Relaxed structures: Pb6S5Se

Hydrostatic pressure was applied to Pb6S5Se. The atoms and the lattice relaxed at each pressure.

Pb6S5Se (C2/m), relaxed in TPSS (VASP):
{"group": "C2/m", "cell": {"a": 18.513, "b": 4.247, "c": 8.495, "beta": 103.28}, "sites": [["Pb", "4i", 0.0002, 0, 0.2576], ["Pb", "4i", 0.1672, 0.5, 0.5832], ["Pb", "4i", 0.1695, 0.5, 0.0852], ["S", "2d", 0, 0.5, 0.5], ["S", "4i", 0.1655, 0, 0.8321], ["S", "4i", 0.1678, 0, 0.3338], ["Se", "2b", 0, 0.5, 0]]}

Pb6S5Se (C2/m), relaxed in LDA (CP2K):
{"group": "C2/m", "cell": {"a": 18.002, "b": 4.13, "c": 8.261, "beta": 103.28}, "sites": [["Pb", "4i", 0.0002, 0, 0.2572], ["Pb", "4i", 0.1672, 0.5, 0.5832], ["Pb", "4i", 0.1694, 0.5, 0.0851], ["S", "2d", 0, 0.5, 0.5], ["S", "4i", 0.1655, 0, 0.8322], ["S", "4i", 0.1676, 0, 0.3337], ["Se", "2b", 0, 0.5, 0]]}

Pb6S5Se (C2/m), at 1 GPa, relaxed in r2SCAN (VASP):
{"group": "C2/m", "cell": {"a": 18.418, "b": 4.225, "c": 8.452, "beta": 103.29}, "sites": [["Pb", "4i", 0.0001, 0, 0.2572], ["Pb", "4i", 0.1673, 0.5, 0.5833], ["Pb", "4i", 0.1694, 0.5, 0.0853], ["S", "2d", 0, 0.5, 0.5], ["S", "4i", 0.1656, 0, 0.8321], ["S", "4i", 0.1678, 0, 0.3337], ["Se", "2b", 0, 0.5, 0]]}

Pb6S5Se (C2/m), at 1 GPa, relaxed in PBEsol (VASP):
{"group": "C2/m", "cell": {"a": 18.199, "b": 4.175, "c": 8.351, "beta": 103.28}, "sites": [["Pb", "4i", 0.0003, 0, 0.2575], ["Pb", "4i", 0.1671, 0.5, 0.5831], ["Pb", "4i", 0.1695, 0.5, 0.0851], ["S", "2d", 0, 0.5, 0.5], ["S", "4i", 0.1654, 0, 0.8323], ["S", "4i", 0.1677, 0, 0.3338], ["Se", "2b", 0, 0.5, 0]]}

Pb6S5Se (C2/m), at 1 GPa, relaxed in TPSS (VASP):
{"group": "C2/m", "cell": {"a": 18.407, "b": 4.223, "c": 8.447, "beta": 103.28}, "sites": [["Pb", "4i", 0.0004, 0, 0.2576], ["Pb", "4i", 0.1671, 0.5, 0.5832], ["Pb", "4i", 0.1696, 0.5, 0.0852], ["S", "2d", 0, 0.5, 0.5], ["S", "4i", 0.1654, 0, 0.8321], ["S", "4i", 0.1677, 0, 0.3337], ["Se", "2b", 0, 0.5, 0]]}

Pb6S5Se (C2/m), at 1 GPa, relaxed in LDA (CP2K):
{"group": "C2/m", "cell": {"a": 17.91, "b": 4.109, "c": 8.217, "beta": 103.28}, "sites": [["Pb", "4i", 0.0002, 0, 0.2573], ["Pb", "4i", 0.1672, 0.5, 0.5832], ["Pb", "4i", 0.1695, 0.5, 0.0851], ["S", "2d", 0, 0.5, 0.5], ["S", "4i", 0.1654, 0, 0.8322], ["S", "4i", 0.1676, 0, 0.3337], ["Se", "2b", 0, 0.5, 0]]}

Pb6S5Se (C2/m), at 2 GPa, relaxed in r2SCAN (VASP):
{"group": "C2/m", "cell": {"a": 18.32, "b": 4.203, "c": 8.407, "beta": 103.28}, "sites": [["Pb", "4i", 0.0002, 0, 0.2573], ["Pb", "4i", 0.1672, 0.5, 0.5831], ["Pb", "4i", 0.1694, 0.5, 0.0851], ["S", "2d", 0, 0.5, 0.5], ["S", "4i", 0.1655, 0, 0.8321], ["S", "4i", 0.1678, 0, 0.3337], ["Se", "2b", 0, 0.5, 0]]}

Pb6S5Se (C2/m), at 2 GPa, relaxed in PBEsol (VASP):
{"group": "C2/m", "cell": {"a": 18.107, "b": 4.154, "c": 8.309, "beta": 103.27}, "sites": [["Pb", "4i", 0.0004, 0, 0.2576], ["Pb", "4i", 0.167, 0.5, 0.5832], ["Pb", "4i", 0.1696, 0.5, 0.0851], ["S", "2d", 0, 0.5, 0.5], ["S", "4i", 0.1653, 0, 0.8322], ["S", "4i", 0.1677, 0, 0.3337], ["Se", "2b", 0, 0.5, 0]]}

Pb6S5Se (C2/m), at 2 GPa, relaxed in TPSS (VASP):
{"group": "C2/m", "cell": {"a": 18.311, "b": 4.201, "c": 8.403, "beta": 103.28}, "sites": [["Pb", "4i", 0.0005, 0, 0.2577], ["Pb", "4i", 0.167, 0.5, 0.5831], ["Pb", "4i", 0.1696, 0.5, 0.0851], ["S", "2d", 0, 0.5, 0.5], ["S", "4i", 0.1652, 0, 0.8321], ["S", "4i", 0.1677, 0, 0.3337], ["Se", "2b", 0, 0.5, 0]]}

Pb6S5Se (C2/m), at 2 GPa, relaxed in LDA (CP2K):
{"group": "C2/m", "cell": {"a": 17.822, "b": 4.089, "c": 8.177, "beta": 103.28}, "sites": [["Pb", "4i", 0.0004, 0, 0.2573], ["Pb", "4i", 0.1671, 0.5, 0.5832], ["Pb", "4i", 0.1695, 0.5, 0.0851], ["S", "2d", 0, 0.5, 0.5], ["S", "4i", 0.1653, 0, 0.8322], ["S", "4i", 0.1676, 0, 0.3336], ["Se", "2b", 0, 0.5, 0]]}

Pb6S5Se (C2/m), at 4 GPa, relaxed in r2SCAN (VASP):
{"group": "C2/m", "cell": {"a": 18.144, "b": 4.164, "c": 8.324, "beta": 103.29}, "sites": [["Pb", "4i", 0.0004, 0, 0.2574], ["Pb", "4i", 0.167, 0.5, 0.5831], ["Pb", "4i", 0.1694, 0.5, 0.085], ["S", "2d", 0, 0.5, 0.5], ["S", "4i", 0.1653, 0, 0.8321], ["S", "4i", 0.1677, 0, 0.3336], ["Se", "2b", 0, 0.5, 0]]}

Pb6S5Se (C2/m), at 4 GPa, relaxed in PBEsol (VASP):
{"group": "C2/m", "cell": {"a": 17.923, "b": 4.112, "c": 8.225, "beta": 103.27}, "sites": [["Pb", "4i", 0.0006, 0, 0.2577], ["Pb", "4i", 0.167, 0.5, 0.5832], ["Pb", "4i", 0.1697, 0.5, 0.0851], ["S", "2d", 0, 0.5, 0.5], ["S", "4i", 0.165, 0, 0.8322], ["S", "4i", 0.1676, 0, 0.3336], ["Se", "2b", 0, 0.5, 0]]}

Pb6S5Se (C2/m), at 4 GPa, relaxed in TPSS (VASP):
{"group": "C2/m", "cell": {"a": 18.136, "b": 4.161, "c": 8.322, "beta": 103.28}, "sites": [["Pb", "4i", 0.0007, 0, 0.2578], ["Pb", "4i", 0.1669, 0.5, 0.583], ["Pb", "4i", 0.1697, 0.5, 0.085], ["S", "2d", 0, 0.5, 0.5], ["S", "4i", 0.165, 0, 0.832], ["S", "4i", 0.1677, 0, 0.3336], ["Se", "2b", 0, 0.5, 0]]}

Pb6S5Se (C2/m), at 4 GPa, relaxed in LDA (CP2K):
{"group": "C2/m", "cell": {"a": 17.668, "b": 4.054, "c": 8.105, "beta": 103.27}, "sites": [["Pb", "4i", 0.0005, 0, 0.2574], ["Pb", "4i", 0.167, 0.5, 0.5831], ["Pb", "4i", 0.1696, 0.5, 0.085], ["S", "2d", 0, 0.5, 0.5], ["S", "4i", 0.1651, 0, 0.8322], ["S", "4i", 0.1676, 0, 0.3336], ["Se", "2b", 0, 0.5, 0]]}
